Relaxed structures: UNi2In

Films of UNi2In with (110) faces were cut to different thicknesses. Each has the bulk's composition, and bare surfaces. The in-plane lattice was held at the bulk's, and all atoms relaxed.

UNi2In (Fm-3m), relaxed in PBEsol:
{"group": "Fm-3m", "cell": {"a": 6.38}, "sites": [["In", "4b", 0, 0, 0.5], ["Ni", "8c", 0.25, 0.25, 0.25], ["U", "4a", 0, 0, 0]]}

The (110) surface of UNi2In (Fm-3m), 4.5 Å film, spin-polarized, relaxed in PBEsol:
8
Lattice="4.5113 0 0 0 6.38 0 0 0 15.2545" pbc="T T F"
In 2.256 0 6.429
U 2.256 3.19 6.444
Ni 0 1.431 6.762
Ni 0 4.949 6.762
Ni 2.256 1.759 8.493
Ni 2.256 4.621 8.493
U 0 0 8.811
In 0 3.19 8.826

The (110) surface of UNi2In (Fm-3m), 4.5 Å film, spin-polarized, relaxed in r2SCAN (doubtful):
8
Lattice="4.541 0 0 0 6.422 0 0 0 15.2545" pbc="T T F"
U 2.271 3.211 6.168
In 2.271 0 6.57
Ni 0 1.316 6.833
Ni 0 5.106 6.833
Ni 2.271 1.895 8.421
Ni 2.271 4.527 8.421
In 0 3.211 8.685
U 0 0 9.086

The (110) surface of UNi2In (Fm-3m), 6.8 Å film, spin-polarized, relaxed in PBEsol:
12
Lattice="4.5113 0 0 0 6.38 0 0 0 17.5091" pbc="T T F"
In 2.256 0 6.462
U 2.256 3.19 6.455
Ni 0 1.406 6.715
Ni 0 4.974 6.715
U 0 0 8.755
Ni 2.256 1.783 8.755
In 0 3.19 8.755
Ni 2.256 4.597 8.755
Ni 0 1.406 10.794
Ni 0 4.974 10.794
In 2.256 0 11.047
U 2.256 3.19 11.054

The (110) surface of UNi2In (Fm-3m), 9.0 Å film, spin-polarized, relaxed in PBEsol:
16
Lattice="4.5113 0 0 0 6.38 0 0 0 19.7636" pbc="T T F"
In 2.256 0 6.432
U 2.256 3.19 6.395
Ni 0 1.433 6.733
Ni 0 4.947 6.733
Ni 2.256 1.741 8.596
Ni 2.256 4.639 8.596
U 0 0 8.806
In 0 3.19 8.771
In 2.256 0 10.993
U 2.256 3.19 10.957
Ni 0 1.449 11.168
Ni 0 4.931 11.168
Ni 2.256 1.757 13.031
Ni 2.256 4.623 13.031
In 0 3.19 13.332
U 0 0 13.369
